Relaxed structures: CaSn

Films of CaSn with (010) faces were cut to different thicknesses. Each has the bulk's composition, and bare surfaces. The in-plane lattice was held at the bulk's, and all atoms relaxed.

CaSn (Cmcm), relaxed in LDA (GPAW):
{"group": "Cmcm", "cell": {"a": 4.667, "b": 11.282, "c": 4.274}, "sites": [["Ca", "4c", 0, 0.1344, 0.75], ["Sn", "4c", 0, 0.4147, 0.75]]}

The (010) surface of CaSn (Cmcm), 5.6 Å film, relaxed in LDA (GPAW):
4
Lattice="4.2744 0 0 0 4.6674 0 0 0 16.0293" pbc="T T F"
Ca 3.206 2.334 6.612
Sn 1.069 0 7.015
Sn 3.206 0 9.014
Ca 1.069 2.334 9.418

The (010) surface of CaSn (Cmcm), 11.3 Å film, relaxed in LDA (GPAW):
8
Lattice="4.2744 0 0 0 4.6674 0 0 0 21.6739" pbc="T T F"
Ca 3.206 2.334 6.62
Sn 1.069 0 7.001
Sn 3.206 0 8.963
Ca 1.069 2.334 9.535
Ca 3.206 0 12.139
Sn 1.069 2.334 12.711
Sn 3.206 2.334 14.673
Ca 1.069 0 15.054

The (010) surface of CaSn (Cmcm), 16.9 Å film, relaxed in LDA (GPAW):
12
Lattice="4.2744 0 0 0 4.6674 0 0 0 27.3186" pbc="T T F"
Ca 3.206 2.334 6.613
Sn 1.069 0 6.994
Sn 3.206 0 8.956
Ca 1.069 2.334 9.538
Ca 3.206 0 12.143
Sn 1.069 2.334 12.694
Sn 3.206 2.334 14.625
Ca 1.069 0 15.175
Ca 3.206 2.334 17.78
Sn 1.069 0 18.363
Sn 3.206 0 20.324
Ca 1.069 2.334 20.705

The (010) surface of CaSn (Cmcm), 22.6 Å film, relaxed in LDA (GPAW):
16
Lattice="4.2744 0 0 0 4.6674 0 0 0 32.9633" pbc="T T F"
Ca 3.206 2.334 6.618
Sn 1.069 0 6.996
Sn 3.206 0 8.956
Ca 1.069 2.334 9.537
Ca 3.206 0 12.145
Sn 1.069 2.334 12.69
Sn 3.206 2.334 14.619
Ca 1.069 0 15.178
Ca 3.206 2.334 17.785
Sn 1.069 0 18.345
Sn 3.206 0 20.273
Ca 1.069 2.334 20.819
Ca 3.206 0 23.426
Sn 1.069 2.334 24.007
Sn 3.206 2.334 25.968
Ca 1.069 0 26.346
